Crystal record: AcCdPO (P4/nmm)

This crystal was derived from AcZnPO (P4/nmm) by replacing Zn by Cd.

How was it computed?
We optimised the atoms and lattice with plane-wave r2SCAN in VASP, keeping the symmetry. We then ran the hybrid HSE06 (VASP) and PBEsol+SOC (VASP) on the result. For comparison we relaxed it with PBEsol (VASP).

Computing times, on virtual CPUs of a shared Intel Xeon server
Method | k-points | One run
r2SCAN (VASP) | 9×9×4 | 2.9 min on 8 CPUs
PBEsol (VASP) | 9×9×4 | 2.8 min on 1 CPU
PBEsol+SOC (VASP) | 9×9×4 | 5.8 min on 4 CPUs
MS2 (VASP) | 9×9×4 | 9.3 min on 2 CPUs
mTASK (VASP) | 9×9×4 | 5.7 min on 2 CPUs
HSEsol (VASP) | 5×5×2 | 9 min on 16 CPUs
HSE06 (VASP) | 8×8×4 | 24 min on 16 CPUs
One run is the wall time to compute the 8-atom cell from scratch, at fixed geometry with those k-points, plus any analysis of its bands, orbitals and charges, which differs between methods. HSE06 (VASP) takes its exact exchange from every second k-point along each axis.

The formation energy's elemental references include orthorhombic P.

Where are the atoms?
Tetragonal, P4/nmm (No. 129, origin choice 1), with a = 4.266 Å, c = 9.365 Å
O 2b (0, 0, 1/2)
P 2c (0, 1/2, 0.176)
Cd 2a (0, 0, 0)
Ac 2c (1/2, 0, 0.365)

Ac has 4 O at 2.48 Å.

What does the calculation predict?
Property | r2SCAN | HSE06 | PBEsol | PBEsol+SOC
Band gap (eV) | 1.63 | 2.07 | 1.14 | 1.09
Formation energy (eV/atom) | −2.004 | n/a | −1.826 | n/a
Volume per atom (Å³) | 21.31 | n/a | 20.43 | n/a
Harmonic-mean electron mass (m_e) | 0.286 | n/a | 0.276 | n/a
Harmonic-mean hole mass (m_e) | 0.38 | n/a | 0.31 | n/a

In r2SCAN the gap is direct; the valence edge is mainly P p; the conduction edge is mainly Cd s.

What is known of its stability?
At 0 K, the machine-learned potential MACE-MPA-0 finds no imaginary vibration in a supercell of 32 atoms.